Relaxed structures: Sr2MgReO6

In Sr2MgReO6, one O atom in 24 was replaced by N, F or S. All runs used one cell of 40 atoms, in which the atoms and the lattice relaxed.

N substituting for O in Sr2MgReO6 (Fm-3m), 1 in 24, spin-polarized, relaxed in PBE:
{"group": "P4mm", "cell": {"a": 7.955, "c": 7.987}, "sites": [["Mg", "1a", 0, 0, 0.9973], ["Mg", "1b", 0.5, 0.5, 0.9938], ["Mg", "2c", 0, 0.5, 0.5003], ["N", "1b", 0.5, 0.5, 0.2607], ["O", "1a", 0, 0, 0.2596], ["O", "1a", 0, 0, 0.7404], ["O", "1b", 0.5, 0.5, 0.7436], ["O", "2c", 0, 0.5, 0.2419], ["O", "2c", 0, 0.5, 0.7607], ["O", "4e", 0, 0.2416, 0.4992], ["O", "4e", 0, 0.2584, 0.0024], ["O", "4f", 0.2402, 0.5, 0.0018], ["O", "4f", 0.2575, 0.5, 0.506], ["Re", "1a", 0, 0, 0.503], ["Re", "1b", 0.5, 0.5, 0.4816], ["Re", "2c", 0, 0.5, 0.0006], ["Sr", "4d", 0.2454, 0.2454, 0.2487], ["Sr", "4d", 0.2578, 0.2578, 0.7451]]}

F substituting for O in Sr2MgReO6 (Fm-3m), 1 in 24, spin-polarized, relaxed in PBE:
{"group": "P4mm", "cell": {"a": 7.963, "c": 7.995}, "sites": [["F", "1b", 0.5, 0.5, 0.2454], ["Mg", "1a", 0, 0, 0.0003], ["Mg", "1b", 0.5, 0.5, 0.9937], ["Mg", "2c", 0, 0.5, 0.4994], ["O", "1a", 0, 0, 0.2574], ["O", "1a", 0, 0, 0.7433], ["O", "1b", 0.5, 0.5, 0.7462], ["O", "2c", 0, 0.5, 0.2413], ["O", "2c", 0, 0.5, 0.7585], ["O", "4e", 0, 0.2424, 0.5004], ["O", "4e", 0, 0.2576, 0.9994], ["O", "4f", 0.2425, 0.5, 0.0026], ["O", "4f", 0.2595, 0.5, 0.4942], ["Re", "1a", 0, 0, 0.5012], ["Re", "1b", 0.5, 0.5, 0.5129], ["Re", "2c", 0, 0.5, 0.0003], ["Sr", "4d", 0.2445, 0.2445, 0.2511], ["Sr", "4d", 0.246, 0.246, 0.7525]]}

S substituting for O in Sr2MgReO6 (Fm-3m), 1 in 24, spin-polarized, relaxed in PBE:
{"group": "P4mm", "cell": {"a": 7.931, "c": 8.323}, "sites": [["Mg", "1a", 0, 0, 0.9936], ["Mg", "1b", 0.5, 0.5, 0.9764], ["Mg", "2c", 0, 0.5, 0.5036], ["O", "1a", 0, 0, 0.2602], ["O", "1a", 0, 0, 0.7367], ["O", "1b", 0.5, 0.5, 0.7511], ["O", "2c", 0, 0.5, 0.2338], ["O", "2c", 0, 0.5, 0.7631], ["O", "4e", 0, 0.2421, 0.4967], ["O", "4e", 0, 0.257, 0.002], ["O", "4f", 0.2378, 0.5, 0.9872], ["O", "4f", 0.2573, 0.5, 0.5241], ["Re", "1a", 0, 0, 0.5007], ["Re", "1b", 0.5, 0.5, 0.5232], ["Re", "2c", 0, 0.5, 0.9964], ["S", "1b", 0.5, 0.5, 0.2499], ["Sr", "4d", 0.2373, 0.2373, 0.2462], ["Sr", "4d", 0.249, 0.249, 0.7473]]}
